Cubic Zn3PbS4 from first principles

Zn3PbS4 was built from PbS (Fm-3m) by replacing 75% of the Pb by Zn in an ordered pattern.

Method
We optimised the atoms and lattice with plane-wave r2SCAN in VASP, keeping the symmetry. For comparison we relaxed it with PBEsol (Quantum ESPRESSO) and the machine-learned potential SevenNet-l3i5.

Computing times, on virtual CPUs of a shared Intel Xeon server
Method | k-points | One run
r2SCAN (VASP) | 6×6×6 | not given
PBEsol (Quantum ESPRESSO) | 6×6×6 | 2.4 min on 2 CPUs
MN15-L (VASP) | 6×6×6 | not given
SCAN (VASP) | 6×6×6 | not given
HSE06 (VASP) | 6×6×6 | not given
SevenNet-l3i5 | n/a | under 1 s on 1 CPU
One run is the wall time to compute the 8-atom cell from scratch, at fixed geometry with those k-points, plus any analysis of its bands, orbitals and charges, which differs between methods. HSE06 (VASP) takes its exact exchange from every second k-point along each axis.

A machine-learned potential finds that this structure, once disturbed, distorts and gains at least 234 meV per atom. The formation energy's elemental references include the S8 molecule. The density of states is a broadened average over interpolated bands, and can be 20% or more from the value at the Fermi level itself.

Structure
The crystal is cubic, Pm-3m (No. 221), with a = 5.333 Å. Its sites are S 3c (0, 1/2, 1/2), 1a (0, 0, 0); Zn 3d (0, 0, 1/2); Pb 1b (1/2, 1/2, 1/2).

Properties
Property | r2SCAN | PBEsol | SevenNet-l3i5
Formation energy (eV/atom) | −0.480 | −0.397 | −0.367
Volume per atom (Å³) | 18.96 | 18.34 | 19.58
Bulk modulus (GPa) | n/a | n/a | 75
Density of states within 0.4 eV of E_F (states/eV per atom) | 0.14 | 0.16 | n/a
Shear modulus (GPa) | n/a | n/a | 31
Debye temperature from elasticity (K) | n/a | n/a | 290

It has no band gap in r2SCAN, and the states at the Fermi level are mainly S p, Zn s and Pb s. It has none in HSE06 either.

Stability
At 0 K, SevenNet-l3i5 finds it unstable, with imaginary vibration at the zone centre (down to 116i cm⁻¹).